Relaxed structures: HfZrSi2O8

In HfZrSi2O8, one Si atom in 6 (site 1 of 2) was replaced by Al, Ge or Bi. All runs used one cell of 36 atoms, in which the atoms and the lattice relaxed.

Al substituting for Si (site 1 of 2) in HfZrSi2O8 (I-4m2), 1 in 6, spin-polarized, relaxed in PBE (Quantum ESPRESSO):
{"group": "I-4m2", "cell": {"a": 6.669, "c": 18.227}, "sites": [["Al", "2d", 0, 0.5, 0.75], ["Hf", "2c", 0, 0.5, 0.25], ["Hf", "4f", 0, 0.5, 0.5849], ["O", "8i", 0, 0.1835, 0.6071], ["O", "8i", 0, 0.1855, 0.9418], ["O", "8i", 0, 0.1855, 0.2734], ["O", "8i", 0, 0.3097, 0.8157], ["O", "8i", 0, 0.3155, 0.4769], ["O", "8i", 0, 0.3175, 0.143], ["Si", "2a", 0, 0, 0], ["Si", "4e", 0, 0, 0.3326], ["Si", "4f", 0, 0.5, 0.0827], ["Zr", "2b", 0, 0, 0.5], ["Zr", "4e", 0, 0, 0.1637]]}

Ge substituting for Si (site 1 of 2) in HfZrSi2O8 (I-4m2), 1 in 6, relaxed in PBE (Quantum ESPRESSO):
{"group": "I-4m2", "cell": {"a": 6.678, "c": 18.205}, "sites": [["Ge", "2d", 0, 0.5, 0.75], ["Hf", "2c", 0, 0.5, 0.25], ["Hf", "4f", 0, 0.5, 0.581], ["O", "8i", 0, 0.184, 0.2733], ["O", "8i", 0, 0.184, 0.6063], ["O", "8i", 0, 0.1845, 0.9411], ["O", "8i", 0, 0.3112, 0.8164], ["O", "8i", 0, 0.3168, 0.4766], ["O", "8i", 0, 0.3171, 0.1438], ["Si", "2a", 0, 0, 0], ["Si", "4e", 0, 0, 0.3335], ["Si", "4f", 0, 0.5, 0.0837], ["Zr", "2b", 0, 0, 0.5], ["Zr", "4e", 0, 0, 0.1648]]}

Bi substituting for Si (site 1 of 2) in HfZrSi2O8 (I-4m2), 1 in 6, spin-polarized, relaxed in PBE (Quantum ESPRESSO):
36
Lattice="-6.6878 -0.03 -0.0685 -0.03 -6.6877 -0.0695 -3.263 -3.2615 9.2193" pbc="T T T"
Si -3.395 -3.374 -0.063
O -2.233 -6.628 0.253
O -4.677 -6.741 0.376
O -4.616 -3.356 1.035
O -2.176 -3.429 1.038
Zr -6.722 -3.517 1.316
Si -3.389 -6.667 1.43
O -7.131 -1.46 1.486
O -6.771 -5.541 1.664
O -3.353 -5.448 2.558
O -3.374 -1.223 2.601
Bi -6.29 -7.09 2.958
Hf -3.311 -3.348 3.026
O -7.899 -3.335 3.426
O -5.436 -3.284 3.451
O -7.837 -6.603 4.25
O -5.231 -6.213 4.495
Si -6.679 -3.299 4.553
Zr -3.174 -6.624 4.667
O -3.23 -4.482 5.014
O -3.304 -2.042 5.016
O -6.636 -8.698 5.537
O -6.719 -4.455 5.73
Hf -6.619 -6.571 6.145
Si -3.286 -3.263 6.114
O -8.735 -6.672 6.493
O -4.527 -6.697 6.619
O -8.768 -3.252 7.18
O -4.531 -3.286 7.199
Si -3.276 -6.645 7.635
Zr -6.662 -3.258 7.636
O -6.699 -7.84 8.022
O -6.635 -5.389 8.072
O -3.28 -7.874 8.708
O -3.224 -5.394 8.651
Hf -3.349 -3.303 9.126
